Magnetic moments of Cr5Mn5Ni2O16 (Cm)

The starting structure is that of Cr3Mn3O8 (Cm), with the Cr on one of its sites replaced by Ni, and the Mn on one of its sites replaced by Ni.

VASP relaxed the atoms and the lattice in PBE+U, with PBE PAW potentials (O, Cr_pv, Mn_pv, Ni_pv), a 520 eV cutoff, Gaussian smearing of 0.05 eV, U = 3.7 eV on Cr d, U = 3.9 eV on Mn d, U = 6.2 eV on Ni d and 5×5×2 k-points along the computed cell's own vectors. r2SCAN was run once at that geometry, with no U, from the same starting spins. Its potential for Cr has the 3p shell in the core. The spins are collinear and spin–orbit coupling is left out, so no moment has an orbital part. An atom's moment is the part within a sphere round it, so the atoms' moments needn't add up to the cell's. In a test, such moments on V to Ni lay typically 0.2 to 0.4 μB from measured ordered moments. In a test, a search of spin orders like the one below ended with antiparallel spins for three in four known antiferromagnets, and with parallel ones for seven in eight ferromagnets.

Computing times, on virtual CPUs of a shared Intel Xeon server
Method | k-points | Work | Runs | Total CPU time
PBE+U (VASP) | 5×5×2 | 1 cell of 28 atoms, relaxed | 10 | 15 h
r2SCAN (VASP) | 5×5×2 | 1 cell of 28 atoms, fixed geometry | 1 | 3.6 h
A total includes any relaxation, mostly from another method's geometry, and further runs for band edges, spin states, other properties or references, whose cells and meshes can differ.

In a metal, r2SCAN tends to overstate moments. The PBE+U formation energy is against the pure elements, each relaxed by the same method but with no U on Cr, Mn or Ni. It includes the fitted corrections of Wang et al. (2021) that the Materials Project uses: −0.687 eV for each O, −1.999 eV for each Cr, −1.668 eV for each Mn and −2.541 eV for each Ni. In a test on known compounds, such values lay typically 0.05 eV per atom from measured enthalpies, and over 0.18 in one case of ten. It doesn't show whether the crystal is stable against other compounds.

The crystal is monoclinic, Cm (No. 8), with a = 10.505 Å, b = 6.046 Å, c = 10.466 Å, β = 109.2°. These and the sites are of the conventional cell, and the computed one has 28 atoms.

Element | Site | Position | Spin moment in PBE+U (μB) | Spin moment in r2SCAN (μB)
O | 2a | 0.5728, 0, 0.7074 | 0.01 | 0.08
O | 2a | 0.0694, 0, 0.2078 | −0.02 | 0.02
O | 2a | 0.3005, 0, 0.9173 | −0.02 | 0.04
O | 2a | 0.8058, 0, 0.4176 | −0.02 | 0.03
O | 2a | 0.7955, 0, 0.9258 | 0.00 | 0.07
O | 2a | 0.2910, 0, 0.4360 | −0.06 | −0.01
O | 4b | 0.0698, 0.2658, 0.9295 | −0.05 | 0.05
O | 4b | 0.0714, 0.2194, 0.4353 | −0.06 | 0.00
O | 2a | 0.0818, 0, 0.6889 | −0.07 | −0.01
O | 2a | 0.5820, 0, 0.2006 | −0.02 | 0.04
O | 4b | 0.2973, 0.2217, 0.6853 | −0.03 | 0.05
O | 4b | 0.3102, 0.2721, 0.1999 | 0.00 | 0.06
Cr | 2a | 0.9366, 0, 0.3117 | 3.02 | 2.96
Cr | 4b | 0.1871, 0.2510, 0.8132 | 2.99 | 2.92
Cr | 4b | 0.1880, 0.2510, 0.3119 | 3.02 | 2.97
Mn | 2a | 0.1869, 0, 0.5633 | 3.47 | 3.32
Mn | 2a | 0.5003, 0, 0.5033 | 4.55 | 4.43
Mn | 2a | 0.8732, 0, 0.6255 | 4.54 | 4.42
Mn | 2a | 0.3769, 0, 0.1222 | 4.50 | 4.36
Mn | 2a | 0.0021, 0, 0.9974 | 4.38 | 4.25
Ni | 2a | 0.4377, 0, 0.8129 | 1.76 | 1.62
Ni | 2a | 0.6886, 0, 0.0621 | 1.76 | 1.63

Property | Method and value
Net spin moment of the 28-atom cell | PBE+U gives 41.00 μB, r2SCAN gives 41.01 μB
Formation energy | PBE+U gives −2.072 eV/atom
Volume | PBE+U gives 11.21 Å³ per atom

In PBE+U the state given has parallel spins, and no gap or one of under 0.1 eV. Its spins started with sizes of 4 μB on Cr, 5 μB on Mn and 1 μB on Ni. The crystal was first relaxed from a start with parallel spins, and two other patterns of signs were then tried at that geometry. The first state is the one given. The nearest other had antiparallel spins that don't cancel, with a net moment of 2.62 μB for this cell, and lay 22 meV per atom of Cr, Mn or Ni above it. An order that wasn't tried may lie lower. The relaxation kept the symmetry of the atoms and their starting spins. Any distortions of under 0.02 Å were then averaged out.